Relaxed structures: Ba3ScRu2O9

One point defect at a time was put into Ba3ScRu2O9: O vacancy (next to 1 Ru and 1 Sc); Ba interstitial. The perfect cell has 30 atoms. Its lattice was held, and the atoms relaxed.

A neutral O vacancy (next to 1 Ru and 1 Sc) in Ba3ScRu2O9 (P-3m1), 30-atom cell, spin-polarized, relaxed in r2SCAN:
29
Lattice="5.7175 0 0 -2.8588 4.9515 0 0 0 14.047" pbc="T T T"
O 2.819 0.015 0.007
O 1.373 2.509 0.035
O 4.255 2.503 0.007
Ru 2.836 1.663 1.162
O 1.497 0.811 2.35
O 4.247 0.849 2.268
O 2.905 3.25 2.35
Ba 0.003 3.299 2.258
Sc 5.588 0.075 3.402
O -0.03 1.718 4.691
Ba 2.812 1.678 4.709
O 1.355 4.118 4.691
Ru -0.095 3.356 5.786
O -1.425 2.526 6.936
O -0.041 4.923 6.936
Ba 5.687 0.018 7.091
O 1.57 2.395 7.143
Ru 2.888 1.634 8.206
O 4.328 0.802 9.301
Ba 0.036 3.28 9.344
O 1.532 0.807 9.373
O 2.925 3.221 9.373
Sc -2.821 4.93 10.526
Ba 2.87 1.644 11.716
O 0.003 1.707 11.784
O -1.363 4.088 11.782
O 1.382 4.095 11.784
Ru -0.005 3.304 12.891
Ba 5.706 0.007 14.021

A neutral O vacancy (next to 1 Ru and 1 Sc) in Ba3ScRu2O9 (P-3m1), 30-atom cell, spin-polarized, relaxed in PBEsol (doubtful):
29
Lattice="5.6706 0 0 -2.8353 4.9109 0 0 0 13.8993" pbc="T T T"
O 2.822 0.008 0.001
O 1.398 2.467 0.042
O 4.24 2.463 0.001
Ru 2.827 1.642 1.146
Ba 0.015 3.265 2.237
O 4.213 0.842 2.262
O 1.488 0.804 2.351
O 2.883 3.22 2.351
Sc 5.56 0.064 3.385
Ba 2.806 1.654 4.612
O 0.02 1.662 4.703
O 1.406 4.063 4.703
Ru 0.004 3.272 5.85
O 2.751 0.04 6.858
O 4.176 2.508 6.858
Ba 5.63 0.024 7.017
O 1.393 2.47 7.081
Ru 2.851 1.628 8.048
O 1.515 0.817 9.212
O 4.253 0.818 9.165
O 2.886 3.191 9.212
Ba 0.019 3.263 9.304
Sc -2.812 4.897 10.435
Ba 2.85 1.629 11.595
O 0.013 1.679 11.62
O -1.365 4.062 11.619
O 1.387 4.06 11.62
Ru 0.002 3.273 12.753
Ba -2.826 4.905 13.867

A neutral Ba interstitial in Ba3ScRu2O9 (P-3m1), 30-atom cell, spin-polarized, relaxed in r2SCAN:
{"group": "C2/m", "cell": {"a": 9.903, "b": 5.718, "c": 14.047, "beta": 90.0}, "sites": [["Ba", "2d", 0, 0.5, 0.5], ["Ba", "4i", 0.0164, 0, 0.7627], ["Ba", "4i", 0.1642, 0.5, 0.0801], ["Ba", "4i", 0.2242, 0.5, 0.625], ["O", "4i", 0.0061, 0.5, 0.7629], ["O", "4i", 0.17, 0, 0.0819], ["O", "4i", 0.1949, 0, 0.5759], ["O", "8j", 0.0669, 0.2239, 0.3873], ["O", "8j", 0.0884, 0.2601, 0.9198], ["O", "8j", 0.2468, 0.2561, 0.234], ["Ru", "4i", 0.1566, 0.5, 0.3191], ["Ru", "4i", 0.1692, 0.5, 0.8425], ["Sc", "2a", 0, 0, 0], ["Sc", "2c", 0, 0, 0.5]]}

A neutral Ba interstitial in Ba3ScRu2O9 (P-3m1), 30-atom cell, spin-polarized, relaxed in PBEsol (doubtful):
{"group": "C2/m", "cell": {"a": 9.822, "b": 5.671, "c": 13.899, "beta": 90.0}, "sites": [["Ba", "2d", 0, 0.5, 0.5], ["Ba", "4i", 0.0171, 0, 0.7637], ["Ba", "4i", 0.164, 0.5, 0.0791], ["Ba", "4i", 0.2224, 0.5, 0.6261], ["O", "4i", 0.0041, 0.5, 0.7623], ["O", "4i", 0.1695, 0, 0.0821], ["O", "4i", 0.1942, 0, 0.5773], ["O", "8j", 0.0688, 0.2235, 0.3867], ["O", "8j", 0.0884, 0.259, 0.9194], ["O", "8j", 0.2458, 0.2595, 0.2349], ["Ru", "4i", 0.1562, 0.5, 0.3185], ["Ru", "4i", 0.1694, 0.5, 0.8418], ["Sc", "2a", 0, 0, 0], ["Sc", "2c", 0, 0, 0.5]]}
